Relaxed structures: BaTiF6

A uniaxial stress strained BaTiF6 along [11-20]. Positive strain is tensile. The atoms and the rest of the lattice relaxed, so that the only stress is the imposed one.

BaTiF6 (R-3m), relaxed in r2SCAN+D3(BJ):
{"group": "R-3m", "cell": {"a": 7.379, "c": 7.194}, "sites": [["Ba", "3a", 0, 0, 0], ["F", "18h", 0.1, 0.55, 0.3233], ["Ti", "3b", 0, 0, 0.5]]}

BaTiF6 (R-3m), -1.2% uniaxial strain along [11-20], relaxed in r2SCAN:
{"group": "C2/m", "cell": {"a": 6.455, "b": 7.319, "c": 4.933, "beta": 102.38}, "sites": [["Ba", "2a", 0, 0, 0], ["F", "4i", 0.228, 0, 0.5742], ["F", "8j", 0.0974, 0.324, 0.7725], ["Ti", "2d", 0, 0.5, 0.5]]}

BaTiF6 (R-3m), -1.2% uniaxial strain along [11-20], relaxed in PBEsol:
{"group": "C2/m", "cell": {"a": 6.429, "b": 7.297, "c": 4.914, "beta": 102.61}, "sites": [["Ba", "2a", 0, 0, 0], ["F", "4i", 0.2268, 0, 0.5729], ["F", "8j", 0.098, 0.3236, 0.7739], ["Ti", "2d", 0, 0.5, 0.5]]}

BaTiF6 (R-3m), +1.2% uniaxial strain along [11-20], relaxed in r2SCAN:
{"group": "C2/m", "cell": {"a": 6.426, "b": 7.496, "c": 4.888, "beta": 102.13}, "sites": [["Ba", "2a", 0, 0, 0], ["F", "4i", 0.2271, 0, 0.5787], ["F", "8j", 0.0989, 0.3271, 0.7724], ["Ti", "2d", 0, 0.5, 0.5]]}

BaTiF6 (R-3m), +1.2% uniaxial strain along [11-20], relaxed in PBEsol:
{"group": "C2/m", "cell": {"a": 6.391, "b": 7.474, "c": 4.87, "beta": 102.3}, "sites": [["Ba", "2a", 0, 0, 0], ["F", "4i", 0.2258, 0, 0.5785], ["F", "8j", 0.1, 0.3268, 0.7736], ["Ti", "2d", 0, 0.5, 0.5]]}

BaTiF6 (R-3m), +2.4% uniaxial strain along [11-20], relaxed in r2SCAN:
{"group": "C2/m", "cell": {"a": 6.413, "b": 7.585, "c": 4.871, "beta": 102.07}, "sites": [["Ba", "2a", 0, 0, 0], ["F", "4i", 0.2268, 0, 0.5806], ["F", "8j", 0.0997, 0.3287, 0.7723], ["Ti", "2d", 0, 0.5, 0.5]]}

BaTiF6 (R-3m), +2.4% uniaxial strain along [11-20], relaxed in PBEsol:
{"group": "C2/m", "cell": {"a": 6.375, "b": 7.563, "c": 4.854, "beta": 102.24}, "sites": [["Ba", "2a", 0, 0, 0], ["F", "4i", 0.2255, 0, 0.5809], ["F", "8j", 0.1011, 0.3285, 0.7733], ["Ti", "2d", 0, 0.5, 0.5]]}

BaTiF6 (R-3m), +2.4% uniaxial strain along [11-20], relaxed in r2SCAN+D3(BJ):
{"group": "C2/m", "cell": {"a": 6.392, "b": 7.556, "c": 4.85, "beta": 102.09}, "sites": [["Ba", "2a", 0, 0, 0], ["F", "4i", 0.226, 0, 0.5806], ["F", "8j", 0.0999, 0.3281, 0.7732], ["Ti", "2d", 0, 0.5, 0.5]]}

BaTiF6 (R-3m), +2.4% uniaxial strain along [11-20], other dimensions held, relaxed in r2SCAN:
{"group": "C2/m", "cell": {"a": 6.441, "b": 7.585, "c": 4.908, "beta": 102.23}, "sites": [["Ba", "2a", 0, 0, 0], ["F", "4i", 0.2277, 0, 0.5793], ["F", "8j", 0.0993, 0.3287, 0.7713], ["Ti", "2d", 0, 0.5, 0.5]]}

BaTiF6 (R-3m), +2.4% uniaxial strain along [11-20], other dimensions held, relaxed in PBEsol:
{"group": "C2/m", "cell": {"a": 6.409, "b": 7.563, "c": 4.889, "beta": 102.42}, "sites": [["Ba", "2a", 0, 0, 0], ["F", "4i", 0.2267, 0, 0.5796], ["F", "8j", 0.1007, 0.3285, 0.7725], ["Ti", "2d", 0, 0.5, 0.5]]}
